Relaxed structures: MgCdF4

One point defect at a time was put into MgCdF4: Mg vacancy; Cd-on-Mg antisite; Mg-on-Cd antisite. The perfect cell has 24 atoms. Its lattice was held, and the atoms relaxed.

MgCdF4 (P4/mmm), relaxed in PBE (SIESTA):
{"group": "P4/mmm", "cell": {"a": 3.713, "c": 5.347}, "sites": [["Cd", "1d", 0.5, 0.5, 0.5], ["F", "4i", 0, 0.5, 0.2318], ["Mg", "1a", 0, 0, 0]]}

A neutral Mg vacancy in MgCdF4 (P4/mmm), 24-atom cell, spin-polarized, relaxed in PBEsol (GPAW):
{"group": "I4/mmm", "cell": {"a": 7.273, "c": 10.487}, "sites": [["Cd", "8f", 0.25, 0.25, 0.25], ["F", "16n", 0, 0.24, 0.3855], ["F", "16n", 0, 0.2799, 0.1283], ["Mg", "2b", 0, 0, 0.5], ["Mg", "4c", 0, 0.5, 0]]}

A neutral Mg vacancy in MgCdF4 (P4/mmm), 24-atom cell, spin-polarized, relaxed in PBE (SIESTA):
{"group": "I4/mmm", "cell": {"a": 7.425, "c": 10.694}, "sites": [["Cd", "8f", 0.25, 0.25, 0.25], ["F", "16n", 0, 0.239, 0.3856], ["F", "16n", 0, 0.2814, 0.126], ["Mg", "2b", 0, 0, 0.5], ["Mg", "4c", 0, 0.5, 0]]}

A neutral Cd-on-Mg antisite in MgCdF4 (P4/mmm), 24-atom cell, relaxed in PBEsol (GPAW):
{"group": "I4/mmm", "cell": {"a": 7.273, "c": 10.487}, "sites": [["Cd", "2a", 0, 0, 0], ["Cd", "8f", 0.25, 0.25, 0.25], ["F", "16n", 0, 0.2465, 0.384], ["F", "16n", 0, 0.2633, 0.1197], ["Mg", "2b", 0, 0, 0.5], ["Mg", "4c", 0, 0.5, 0]]}

A neutral Cd-on-Mg antisite in MgCdF4 (P4/mmm), 24-atom cell, relaxed in PBE (SIESTA):
{"group": "I4/mmm", "cell": {"a": 7.425, "c": 10.694}, "sites": [["Cd", "2a", 0, 0, 0], ["Cd", "8f", 0.25, 0.25, 0.25], ["F", "16n", 0, 0.2465, 0.3842], ["F", "16n", 0, 0.2635, 0.1197], ["Mg", "2b", 0, 0, 0.5], ["Mg", "4c", 0, 0.5, 0]]}

A neutral Mg-on-Cd antisite in MgCdF4 (P4/mmm), 24-atom cell, relaxed in PBEsol (GPAW):
{"group": "I4/mmm", "cell": {"a": 7.273, "c": 10.487}, "sites": [["Cd", "2b", 0, 0, 0.5], ["Cd", "4c", 0, 0.5, 0], ["F", "16n", 0, 0.2414, 0.1261], ["F", "16n", 0, 0.2508, 0.363], ["Mg", "2a", 0, 0, 0], ["Mg", "8f", 0.25, 0.25, 0.25]]}

A neutral Mg-on-Cd antisite in MgCdF4 (P4/mmm), 24-atom cell, relaxed in PBE (SIESTA):
{"group": "I4/mmm", "cell": {"a": 7.425, "c": 10.694}, "sites": [["Cd", "2b", 0, 0, 0.5], ["Cd", "4c", 0, 0.5, 0], ["F", "16n", 0, 0.2411, 0.1262], ["F", "16n", 0, 0.2509, 0.3628], ["Mg", "2a", 0, 0, 0], ["Mg", "8f", 0.25, 0.25, 0.25]]}
